Relaxed structures: Lu5Sn3

The amount of Ti in Lu5Sn3 was varied, by putting it in place of one Lu atom (8-fold site) in cells of 32 and 16 atoms. In each cell the atoms and the lattice relaxed.

Lu5Sn3 (P63/mcm), relaxed in PBEsol:
{"group": "P6_3/mcm", "cell": {"a": 8.644, "c": 6.274}, "sites": [["Lu", "4d", "1/3", "2/3", 0], ["Lu", "6g", 0, 0.2366, 0.25], ["Sn", "6g", 0, 0.3957, 0.75]]}

Lu5Sn3 (P63/mcm), relaxed in HSE06:
{"group": "P6_3/mcm", "cell": {"a": 8.756, "c": 6.405}, "sites": [["Lu", "4d", "1/3", "2/3", 0], ["Lu", "6g", 0, 0.2373, 0.25], ["Sn", "6g", 0, 0.3949, 0.75]]}

Ti substituting for Lu (8-fold site) in Lu5Sn3 (P63/mcm), 5% Ti, spin-polarized, relaxed in PBEsol:
{"group": "P312", "cell": {"a": 8.622, "c": 12.406}, "sites": [["Lu", "1d", "1/3", "2/3", 0.5], ["Lu", "1e", "2/3", "1/3", 0], ["Lu", "1f", "2/3", "1/3", 0.5], ["Lu", "2h", "1/3", "2/3", 0.2437], ["Lu", "2i", "2/3", "1/3", 0.2475], ["Lu", "6l", 0.0006, 0.2364, 0.6261], ["Lu", "6l", 0.2376, 0.0011, 0.1235], ["Sn", "6l", 0.0002, 0.3964, 0.3734], ["Sn", "6l", 0.0057, 0.3998, 0.8813], ["Ti", "1c", "1/3", "2/3", 0]]}

Ti substituting for Lu (8-fold site) in Lu5Sn3 (P63/mcm), 10% Ti, spin-polarized, relaxed in PBEsol:
{"group": "P312", "cell": {"a": 8.591, "c": 6.145}, "sites": [["Lu", "1b", 0, 0, 0.5], ["Lu", "1c", "1/3", "2/3", 0], ["Lu", "1d", "1/3", "2/3", 0.5], ["Lu", "6l", 0.4299, 0.0962, 0.2493], ["Sn", "6l", 0.0615, 0.3271, 0.7596], ["Ti", "1a", 0, 0, 0]]}

Ti substituting for Lu (8-fold site) in Lu5Sn3 (P63/mcm), 10% Ti, spin-polarized, relaxed in HSE06 (doubtful):
{"group": "P312", "cell": {"a": 8.717, "c": 6.286}, "sites": [["Lu", "1d", "1/3", "2/3", 0.5], ["Lu", "1e", "2/3", "1/3", 0], ["Lu", "1f", "2/3", "1/3", 0.5], ["Lu", "6l", 0.0011, 0.2389, 0.2464], ["Sn", "6l", 0.0032, 0.3987, 0.7574], ["Ti", "1c", "1/3", "2/3", 0]]}
